Relaxed structures: Te

Films of Te with (100) faces were cut to different thicknesses. Each has the bulk's composition, and bare surfaces. The in-plane lattice was held at the bulk's, and all atoms relaxed.

Te (Cmmm), relaxed in PBEsol (GPAW):
{"group": "Cmmm", "cell": {"a": 4.433, "b": 4.46, "c": 3.144}, "sites": [["Te", "2a", 0, 0, 0]]}

Te (Cmmm), relaxed in LDA (our DFT code):
{"group": "Cmmm", "cell": {"a": 4.424, "b": 4.44, "c": 3.134}, "sites": [["Te", "2a", 0, 0, 0]]}

Te (started in Cmmm), relaxed in optB88-vdW (CP2K):
{"group": "Pm-3m", "cell": {"a": 3.248}, "sites": [["Te", "1b", 0.5, 0.5, 0.5]]}

The (100) surface of Te (Cmmm), 4.5 Å film, relaxed in PBEsol (GPAW):
2
Lattice="4.4603 0 0 0 3.1432 0 0 0 15.2551" pbc="T T F"
Te 3.345 0 6.677
Te 1.115 0 8.578

The (100) surface of Te (Cmmm), 4.5 Å film, relaxed in LDA (our DFT code):
2
Lattice="4.4413 0 0 0 3.1339 0 0 0 15.2551" pbc="T T F"
Te 3.331 0 6.679
Te 1.11 0 8.576

The (100) surface of Te (Cmmm), 4.5 Å film, relaxed in optB88-vdW (CP2K):
2
Lattice="4.5931 0 0 0 3.2485 0 0 0 15.2551" pbc="T T F"
Te 3.445 0 6.603
Te 1.148 0 8.653

The (100) surface of Te (Cmmm), 6.8 Å film, relaxed in PBEsol (GPAW):
3
Lattice="4.4603 0 0 0 3.1432 0 0 0 17.5102" pbc="T T F"
Te 3.345 0 6.694
Te 1.115 0 8.755
Te 3.345 0 10.816

The (100) surface of Te (Cmmm), 6.8 Å film, relaxed in LDA (our DFT code):
3
Lattice="4.4413 0 0 0 3.1339 0 0 0 17.5102" pbc="T T F"
Te 3.331 0 6.7
Te 1.11 0 8.755
Te 3.331 0 10.81

The (100) surface of Te (Cmmm), 6.8 Å film, relaxed in optB88-vdW (CP2K):
3
Lattice="4.5931 0 0 0 3.2485 0 0 0 17.5102" pbc="T T F"
Te 3.445 0 6.62
Te 1.148 0 8.755
Te 3.445 0 10.89

The (100) surface of Te (Cmmm), 9.0 Å film, relaxed in PBEsol (GPAW):
4
Lattice="4.4603 0 0 0 3.1432 0 0 0 19.7653" pbc="T T F"
Te 3.345 0 6.68
Te 1.115 0 8.815
Te 3.345 0 10.951
Te 1.115 0 13.085

The (100) surface of Te (Cmmm), 9.0 Å film, relaxed in LDA (our DFT code):
4
Lattice="4.4413 0 0 0 3.1339 0 0 0 19.7653" pbc="T T F"
Te 3.331 0 6.688
Te 1.11 0 8.816
Te 3.331 0 10.95
Te 1.11 0 13.077

The (100) surface of Te (Cmmm), 9.0 Å film, relaxed in optB88-vdW (CP2K):
4
Lattice="4.5931 0 0 0 3.2485 0 0 0 19.7653" pbc="T T F"
Te 3.445 0 6.54
Te 1.148 0 8.775
Te 3.445 0 10.99
Te 1.148 0 13.225

The (100) surface of Te (Cmmm), 11.3 Å film, relaxed in PBEsol (GPAW):
5
Lattice="4.4603 0 0 0 3.1432 0 0 0 22.0204" pbc="T T F"
Te 3.345 0 6.71
Te 1.115 0 8.791
Te 3.345 0 11.01
Te 1.115 0 13.229
Te 3.345 0 15.31

The (100) surface of Te (Cmmm), 11.3 Å film, relaxed in LDA (our DFT code):
5
Lattice="4.4413 0 0 0 3.1339 0 0 0 22.0204" pbc="T T F"
Te 3.331 0 6.723
Te 1.11 0 8.797
Te 3.331 0 11.01
Te 1.11 0 13.224
Te 3.331 0 15.297

The (100) surface of Te (Cmmm), 11.3 Å film, relaxed in optB88-vdW (CP2K):
5
Lattice="4.5931 0 0 0 3.2485 0 0 0 22.0204" pbc="T T F"
Te 3.445 0 6.549
Te 1.148 0 8.706
Te 3.445 0 11.01
Te 1.148 0 13.315
Te 3.445 0 15.471
